Relaxed structures: Ba2PbSnO6

In Ba2PbSnO6, every Ba atom was replaced by Ca or Sr. Each began in the structure of Ba2PbSnO6, and the atoms and the lattice relaxed within its symmetry.

Sr2PbSnO6 (P4/mmm), unstable to distortion according to a learned potential, relaxed in PBEsol (VASP):
{"group": "P4/mmm", "cell": {"a": 5.865, "c": 4.148}, "sites": [["O", "1b", 0, 0, 0.5], ["O", "1d", 0.5, 0.5, 0.5], ["O", "4j", 0.2556, 0.2556, 0], ["Pb", "1a", 0, 0, 0], ["Sn", "1c", 0.5, 0.5, 0], ["Sr", "2e", 0, 0.5, 0.5]]}

Sr2PbSnO6 (P4/mmm), held on the lattice of Ba2PbSnO6, relaxed in PBEsol (VASP):
{"group": "P4/mmm", "cell": {"a": 5.959, "c": 4.213}, "sites": [["O", "1b", 0, 0, 0.5], ["O", "1d", 0.5, 0.5, 0.5], ["O", "4j", 0.256, 0.256, 0], ["Pb", "1a", 0, 0, 0], ["Sn", "1c", 0.5, 0.5, 0], ["Sr", "2e", 0, 0.5, 0.5]]}
